Relaxed structures: Ba3ZrTi2O9

A uniaxial stress strained Ba3ZrTi2O9 along [100]. Positive strain is tensile. Indices refer to the conventional cell of the ordered crystal (Cmmm). On the cubic axes of the simpler crystal in which Ti and Zr aren't told apart, [100] is of the type <110>. The atoms and the rest of the lattice relaxed, so that the only stress is the imposed one.

Ba3ZrTi2O9 (Cmmm), unstable to distortion according to a learned potential, relaxed in PBE (VASP):
{"group": "Cmmm", "cell": {"a": 5.788, "b": 17.36, "c": 4.123}, "sites": [["Ba", "2c", 0, 0.5, 0.5], ["Ba", "4j", 0, 0.1708, 0.5], ["O", "2d", 0, 0, 0.5], ["O", "4e", 0.25, 0.25, 0], ["O", "4j", 0, 0.3315, 0.5], ["O", "8p", 0.2406, 0.4133, 0], ["Ti", "4i", 0, 0.3323, 0], ["Zr", "2a", 0, 0, 0]]}

Ba3ZrTi2O9 (Cmmm), -1.6% uniaxial strain along [100], relaxed in PBE (VASP):
{"group": "Cmmm", "cell": {"a": 5.696, "b": 17.416, "c": 4.141}, "sites": [["Ba", "2c", 0, 0.5, 0.5], ["Ba", "4j", 0, 0.1706, 0.5], ["O", "2d", 0, 0, 0.5], ["O", "4e", 0.25, 0.25, 0], ["O", "4j", 0, 0.3313, 0.5], ["O", "8p", 0.241, 0.4131, 0], ["Ti", "4i", 0, 0.332, 0], ["Zr", "2a", 0, 0, 0]]}

Ba3ZrTi2O9 (Cmmm), -0.8% uniaxial strain along [100], relaxed in PBE (VASP):
{"group": "Cmmm", "cell": {"a": 5.742, "b": 17.387, "c": 4.132}, "sites": [["Ba", "2c", 0, 0.5, 0.5], ["Ba", "4j", 0, 0.1707, 0.5], ["O", "2d", 0, 0, 0.5], ["O", "4e", 0.25, 0.25, 0], ["O", "4j", 0, 0.3314, 0.5], ["O", "8p", 0.2408, 0.4132, 0], ["Ti", "4i", 0, 0.3321, 0], ["Zr", "2a", 0, 0, 0]]}

Ba3ZrTi2O9 (Cmmm), +0.8% uniaxial strain along [100], relaxed in PBE (VASP):
{"group": "Cmmm", "cell": {"a": 5.835, "b": 17.335, "c": 4.114}, "sites": [["Ba", "2c", 0, 0.5, 0.5], ["Ba", "4j", 0, 0.1709, 0.5], ["O", "2d", 0, 0, 0.5], ["O", "4e", 0.25, 0.25, 0], ["O", "4j", 0, 0.3315, 0.5], ["O", "8p", 0.2404, 0.4134, 0], ["Ti", "4i", 0, 0.3325, 0], ["Zr", "2a", 0, 0, 0]]}

Ba3ZrTi2O9 (Cmmm), +1.6% uniaxial strain along [100], relaxed in PBE (VASP):
{"group": "Cmmm", "cell": {"a": 5.881, "b": 17.311, "c": 4.106}, "sites": [["Ba", "2c", 0, 0.5, 0.5], ["Ba", "4j", 0, 0.171, 0.5], ["O", "2d", 0, 0, 0.5], ["O", "4e", 0.25, 0.25, 0], ["O", "4j", 0, 0.3316, 0.5], ["O", "8p", 0.2403, 0.4135, 0], ["Ti", "4i", 0, 0.3326, 0], ["Zr", "2a", 0, 0, 0]]}

Ba3ZrTi2O9 (Cmmm), +1.6% uniaxial strain along [100], other dimensions held, relaxed in PBE (VASP):
{"group": "Cmmm", "cell": {"a": 5.881, "b": 17.36, "c": 4.123}, "sites": [["Ba", "2c", 0, 0.5, 0.5], ["Ba", "4j", 0, 0.1711, 0.5], ["O", "2d", 0, 0, 0.5], ["O", "4e", 0.25, 0.25, 0], ["O", "4j", 0, 0.3316, 0.5], ["O", "8p", 0.2403, 0.4135, 0], ["Ti", "4i", 0, 0.3327, 0], ["Zr", "2a", 0, 0, 0]]}
